Relaxed structures: InGaN2

In InGaN2, every In atom was replaced by Al, Sc, Y or Bi. Each began in the structure of InGaN2, and the atoms and the lattice relaxed within its symmetry.

InGaN2 (P3m1), relaxed in r2SCAN+rVV10 (VASP):
{"group": "P3m1", "cell": {"a": 3.355, "c": 5.5}, "sites": [["Ga", "1a", 0, 0, 0.5023], ["In", "1b", "1/3", "2/3", 0.0004], ["N", "1a", 0, 0, 0.8518], ["N", "1b", "1/3", "2/3", 0.3955]]}

AlGaN2 (P3m1), relaxed in PBEsol (GPAW):
{"group": "P3m1", "cell": {"a": 3.172, "c": 5.138}, "sites": [["Al", "1b", "1/3", "2/3", 0.9971], ["Ga", "1a", 0, 0, 0.4998], ["N", "1a", 0, 0, 0.8868], ["N", "1b", "1/3", "2/3", 0.3664]]}

AlGaN2 (P3m1), relaxed in r2SCAN+rVV10 (VASP):
{"group": "P3m1", "cell": {"a": 3.141, "c": 5.089}, "sites": [["Al", "1b", "1/3", "2/3", 0.9973], ["Ga", "1a", 0, 0, 0.4992], ["N", "1a", 0, 0, 0.8849], ["N", "1b", "1/3", "2/3", 0.3686]]}

ScGaN2 (P3m1), relaxed in LDA (VASP):
{"group": "P3m1", "cell": {"a": 3.332, "c": 5.185}, "sites": [["Ga", "1a", 0, 0, 0.4976], ["N", "1a", 0, 0, 0.8694], ["N", "1b", "1/3", "2/3", 0.3958], ["Sc", "1b", "1/3", "2/3", 0.9872]]}

ScGaN2 (P3m1), relaxed in PBEsol (GPAW):
{"group": "P3m1", "cell": {"a": 3.381, "c": 5.229}, "sites": [["Ga", "1a", 0, 0, 0.4971], ["N", "1a", 0, 0, 0.8753], ["N", "1b", "1/3", "2/3", 0.3925], ["Sc", "1b", "1/3", "2/3", 0.9851]]}

ScGaN2 (P3m1), relaxed in r2SCAN+rVV10 (VASP):
{"group": "P3m1", "cell": {"a": 3.368, "c": 5.245}, "sites": [["Ga", "1a", 0, 0, 0.4985], ["N", "1a", 0, 0, 0.8689], ["N", "1b", "1/3", "2/3", 0.3958], ["Sc", "1b", "1/3", "2/3", 0.9868]]}

YGaN2 (P3m1), relaxed in LDA (VASP):
{"group": "P3m1", "cell": {"a": 3.484, "c": 5.421}, "sites": [["Ga", "1a", 0, 0, 0.5015], ["N", "1a", 0, 0, 0.8518], ["N", "1b", "1/3", "2/3", 0.4098], ["Y", "1b", "1/3", "2/3", 0.9868]]}

YGaN2 (P3m1), relaxed in PBEsol (GPAW):
{"group": "P3m1", "cell": {"a": 3.535, "c": 5.447}, "sites": [["Ga", "1a", 0, 0, 0.5002], ["N", "1a", 0, 0, 0.8583], ["N", "1b", "1/3", "2/3", 0.4077], ["Y", "1b", "1/3", "2/3", 0.9838]]}

YGaN2 (P3m1), relaxed in r2SCAN+rVV10 (VASP):
{"group": "P3m1", "cell": {"a": 3.531, "c": 5.461}, "sites": [["Ga", "1a", 0, 0, 0.5021], ["N", "1a", 0, 0, 0.8526], ["N", "1b", "1/3", "2/3", 0.4103], ["Y", "1b", "1/3", "2/3", 0.985]]}

YGaN2 (P3m1), relaxed in PBE (CP2K):
{"group": "P3m1", "cell": {"a": 3.572, "c": 5.526}, "sites": [["Ga", "1a", 0, 0, 0.5035], ["N", "1a", 0, 0, 0.8552], ["N", "1b", "1/3", "2/3", 0.4063], ["Y", "1b", "1/3", "2/3", 0.985]]}

BiGaN2 (P3m1), unstable to distortion according to a learned potential, relaxed in LDA (VASP):
{"group": "P3m1", "cell": {"a": 3.301, "c": 6.473}, "sites": [["Bi", "1b", "1/3", "2/3", 0.9925], ["Ga", "1a", 0, 0, 0.5011], ["N", "1a", 0, 0, 0.8135], ["N", "1b", "1/3", "2/3", 0.4429]]}

BiGaN2 (P3m1), unstable to distortion according to a learned potential, relaxed in PBEsol (GPAW):
{"group": "P3m1", "cell": {"a": 3.355, "c": 6.516}, "sites": [["Bi", "1b", "1/3", "2/3", 0.9929], ["Ga", "1a", 0, 0, 0.5016], ["N", "1a", 0, 0, 0.8183], ["N", "1b", "1/3", "2/3", 0.4372]]}

BiGaN2 (P3m1), unstable to distortion according to a learned potential, relaxed in r2SCAN+rVV10 (VASP):
{"group": "P3m1", "cell": {"a": 3.329, "c": 6.594}, "sites": [["Bi", "1b", "1/3", "2/3", 0.9891], ["Ga", "1a", 0, 0, 0.5014], ["N", "1a", 0, 0, 0.8139], ["N", "1b", "1/3", "2/3", 0.4456]]}

BiGaN2 (P3m1), unstable to distortion according to a learned potential, relaxed in PBE (CP2K):
{"group": "P3m1", "cell": {"a": 3.39, "c": 6.803}, "sites": [["Bi", "1b", "1/3", "2/3", 0.986], ["Ga", "1a", 0, 0, 0.5036], ["N", "1a", 0, 0, 0.8111], ["N", "1b", "1/3", "2/3", 0.4493]]}

ScGaN2 (P3m1), held on the lattice of InGaN2, relaxed in LDA (VASP):
{"group": "P3m1", "cell": {"a": 3.324, "c": 5.46}, "sites": [["Ga", "1a", 0, 0, 0.5026], ["N", "1a", 0, 0, 0.8635], ["N", "1b", "1/3", "2/3", 0.3907], ["Sc", "1b", "1/3", "2/3", 0.9932]]}

ScGaN2 (P3m1), held on the lattice of InGaN2, relaxed in PBEsol (GPAW):
{"group": "P3m1", "cell": {"a": 3.371, "c": 5.515}, "sites": [["Ga", "1a", 0, 0, 0.5025], ["N", "1a", 0, 0, 0.8683], ["N", "1b", "1/3", "2/3", 0.3873], ["Sc", "1b", "1/3", "2/3", 0.9919]]}

ScGaN2 (P3m1), held on the lattice of InGaN2, relaxed in r2SCAN+rVV10 (VASP):
{"group": "P3m1", "cell": {"a": 3.355, "c": 5.497}, "sites": [["Ga", "1a", 0, 0, 0.5031], ["N", "1a", 0, 0, 0.8633], ["N", "1b", "1/3", "2/3", 0.391], ["Sc", "1b", "1/3", "2/3", 0.9926]]}

ScGaN2 (P3m1), held on the lattice of InGaN2, relaxed in PBE (CP2K):
{"group": "P3m1", "cell": {"a": 3.411, "c": 5.592}, "sites": [["Ga", "1a", 0, 0, 0.504], ["N", "1a", 0, 0, 0.8667], ["N", "1b", "1/3", "2/3", 0.3876], ["Sc", "1b", "1/3", "2/3", 0.9917]]}
